Relaxed structures: NaAu3ZrTe4

Biaxial strain was applied to NaAu3ZrTe4 in the (100) plane. Positive strain is tensile. Indices refer to the conventional cell of the ordered crystal (P-42m). The atoms and the rest of the lattice relaxed, so that the only stress is the imposed one.

NaAu3ZrTe4 (P-42m), relaxed in r2SCAN+SOC:
{"group": "P-42m", "cell": {"a": 6.2, "c": 7.117}, "sites": [["Au", "1a", 0, 0, 0], ["Au", "2f", 0, 0.5, 0.5], ["Na", "1d", 0.5, 0.5, 0], ["Te", "4n", 0.2366, 0.2366, 0.2688], ["Zr", "1b", 0.5, 0.5, 0.5]]}

NaAu3ZrTe4 (P-42m), -1.2% biaxial strain in the (100) plane, relaxed in HSE06:
{"group": "P222", "cell": {"a": 6.165, "b": 6.313, "c": 7.021}, "sites": [["Au", "1a", 0, 0, 0], ["Au", "1f", 0.5, 0, 0.5], ["Au", "1g", 0, 0.5, 0.5], ["Na", "1e", 0.5, 0.5, 0], ["Te", "4u", 0.2395, 0.2397, 0.7307], ["Zr", "1h", 0.5, 0.5, 0.5]]}

NaAu3ZrTe4 (P-42m), -1.2% biaxial strain in the (100) plane, relaxed in PBEsol:
{"group": "P222", "cell": {"a": 6.081, "b": 6.238, "c": 6.962}, "sites": [["Au", "1a", 0, 0, 0], ["Au", "1f", 0.5, 0, 0.5], ["Au", "1g", 0, 0.5, 0.5], ["Na", "1e", 0.5, 0.5, 0], ["Te", "4u", 0.2354, 0.2352, 0.7322], ["Zr", "1h", 0.5, 0.5, 0.5]]}

NaAu3ZrTe4 (P-42m), -1.2% biaxial strain in the (100) plane, relaxed in r2SCAN:
{"group": "P222", "cell": {"a": 6.147, "b": 6.302, "c": 7.033}, "sites": [["Au", "1a", 0, 0, 0], ["Au", "1f", 0.5, 0, 0.5], ["Au", "1g", 0, 0.5, 0.5], ["Na", "1e", 0.5, 0.5, 0], ["Te", "4u", 0.2379, 0.2378, 0.7325], ["Zr", "1h", 0.5, 0.5, 0.5]]}

NaAu3ZrTe4 (P-42m), -1.2% biaxial strain in the (100) plane, relaxed in r2SCAN+SOC:
{"group": "P222", "cell": {"a": 6.126, "b": 6.281, "c": 7.031}, "sites": [["Au", "1a", 0, 0, 0], ["Au", "1f", 0.5, 0, 0.5], ["Au", "1g", 0, 0.5, 0.5], ["Na", "1e", 0.5, 0.5, 0], ["Te", "4u", 0.2368, 0.2366, 0.7325], ["Zr", "1h", 0.5, 0.5, 0.5]]}

NaAu3ZrTe4 (P-42m), -2.4% biaxial strain in the (100) plane, relaxed in HSE06:
{"group": "P222", "cell": {"a": 6.09, "b": 6.393, "c": 6.936}, "sites": [["Au", "1a", 0, 0, 0], ["Au", "1f", 0.5, 0, 0.5], ["Au", "1g", 0, 0.5, 0.5], ["Na", "1e", 0.5, 0.5, 0], ["Te", "4u", 0.2394, 0.2397, 0.7321], ["Zr", "1h", 0.5, 0.5, 0.5]]}

NaAu3ZrTe4 (P-42m), -2.4% biaxial strain in the (100) plane, relaxed in PBEsol:
{"group": "P222", "cell": {"a": 6.007, "b": 6.326, "c": 6.878}, "sites": [["Au", "1a", 0, 0, 0], ["Au", "1f", 0.5, 0, 0.5], ["Au", "1g", 0, 0.5, 0.5], ["Na", "1e", 0.5, 0.5, 0], ["Te", "4u", 0.2356, 0.2354, 0.7335], ["Zr", "1h", 0.5, 0.5, 0.5]]}

NaAu3ZrTe4 (P-42m), -2.4% biaxial strain in the (100) plane, relaxed in r2SCAN:
{"group": "P222", "cell": {"a": 6.073, "b": 6.389, "c": 6.947}, "sites": [["Au", "1a", 0, 0, 0], ["Au", "1f", 0.5, 0, 0.5], ["Au", "1g", 0, 0.5, 0.5], ["Na", "1e", 0.5, 0.5, 0], ["Te", "4u", 0.238, 0.2378, 0.7337], ["Zr", "1h", 0.5, 0.5, 0.5]]}

NaAu3ZrTe4 (P-42m), -2.4% biaxial strain in the (100) plane, relaxed in r2SCAN+SOC:
{"group": "P222", "cell": {"a": 6.052, "b": 6.367, "c": 6.945}, "sites": [["Au", "1a", 0, 0, 0], ["Au", "1f", 0.5, 0, 0.5], ["Au", "1g", 0, 0.5, 0.5], ["Na", "1e", 0.5, 0.5, 0], ["Te", "4u", 0.2369, 0.2367, 0.7337], ["Zr", "1h", 0.5, 0.5, 0.5]]}

NaAu3ZrTe4 (P-42m), -3.6% biaxial strain in the (100) plane, relaxed in HSE06:
{"group": "P222", "cell": {"a": 6.015, "b": 6.478, "c": 6.851}, "sites": [["Au", "1a", 0, 0, 0], ["Au", "1f", 0.5, 0, 0.5], ["Au", "1g", 0, 0.5, 0.5], ["Na", "1e", 0.5, 0.5, 0], ["Te", "4u", 0.2393, 0.2398, 0.7334], ["Zr", "1h", 0.5, 0.5, 0.5]]}

NaAu3ZrTe4 (P-42m), -3.6% biaxial strain in the (100) plane, relaxed in PBEsol:
{"group": "P222", "cell": {"a": 5.933, "b": 6.416, "c": 6.793}, "sites": [["Au", "1a", 0, 0, 0], ["Au", "1f", 0.5, 0, 0.5], ["Au", "1g", 0, 0.5, 0.5], ["Na", "1e", 0.5, 0.5, 0], ["Te", "4u", 0.2359, 0.2356, 0.7348], ["Zr", "1h", 0.5, 0.5, 0.5]]}

NaAu3ZrTe4 (P-42m), -3.6% biaxial strain in the (100) plane, relaxed in r2SCAN:
{"group": "P222", "cell": {"a": 5.998, "b": 6.48, "c": 6.862}, "sites": [["Au", "1a", 0, 0, 0], ["Au", "1f", 0.5, 0, 0.5], ["Au", "1g", 0, 0.5, 0.5], ["Na", "1e", 0.5, 0.5, 0], ["Te", "4u", 0.2381, 0.238, 0.735], ["Zr", "1h", 0.5, 0.5, 0.5]]}

NaAu3ZrTe4 (P-42m), -3.6% biaxial strain in the (100) plane, relaxed in r2SCAN+SOC:
{"group": "P222", "cell": {"a": 5.977, "b": 6.459, "c": 6.86}, "sites": [["Au", "1a", 0, 0, 0], ["Au", "1f", 0.5, 0, 0.5], ["Au", "1g", 0, 0.5, 0.5], ["Na", "1e", 0.5, 0.5, 0], ["Te", "4u", 0.2372, 0.2368, 0.735], ["Zr", "1h", 0.5, 0.5, 0.5]]}

NaAu3ZrTe4 (P-42m), -3.6% biaxial strain in the (100) plane, other dimensions held, relaxed in HSE06:
{"group": "P222", "cell": {"a": 6.015, "b": 6.239, "c": 6.851}, "sites": [["Au", "1a", 0, 0, 0], ["Au", "1f", 0.5, 0, 0.5], ["Au", "1g", 0, 0.5, 0.5], ["Na", "1e", 0.5, 0.5, 0], ["Te", "4u", 0.2383, 0.2384, 0.7361], ["Zr", "1h", 0.5, 0.5, 0.5]]}

NaAu3ZrTe4 (P-42m), -3.6% biaxial strain in the (100) plane, other dimensions held, relaxed in PBEsol:
{"group": "P222", "cell": {"a": 5.933, "b": 6.155, "c": 6.793}, "sites": [["Au", "1a", 0, 0, 0], ["Au", "1f", 0.5, 0, 0.5], ["Au", "1g", 0, 0.5, 0.5], ["Na", "1e", 0.5, 0.5, 0], ["Te", "4u", 0.2353, 0.235, 0.7377], ["Zr", "1h", 0.5, 0.5, 0.5]]}

NaAu3ZrTe4 (P-42m), -3.6% biaxial strain in the (100) plane, other dimensions held, relaxed in r2SCAN:
{"group": "P222", "cell": {"a": 5.998, "b": 6.222, "c": 6.862}, "sites": [["Au", "1a", 0, 0, 0], ["Au", "1f", 0.5, 0, 0.5], ["Au", "1g", 0, 0.5, 0.5], ["Na", "1e", 0.5, 0.5, 0], ["Te", "4u", 0.2371, 0.2369, 0.7378], ["Zr", "1h", 0.5, 0.5, 0.5]]}

NaAu3ZrTe4 (P-42m), -3.6% biaxial strain in the (100) plane, other dimensions held, relaxed in r2SCAN+SOC:
{"group": "P222", "cell": {"a": 5.977, "b": 6.201, "c": 6.86}, "sites": [["Au", "1a", 0, 0, 0], ["Au", "1f", 0.5, 0, 0.5], ["Au", "1g", 0, 0.5, 0.5], ["Na", "1e", 0.5, 0.5, 0], ["Te", "4u", 0.2362, 0.2359, 0.7378], ["Zr", "1h", 0.5, 0.5, 0.5]]}
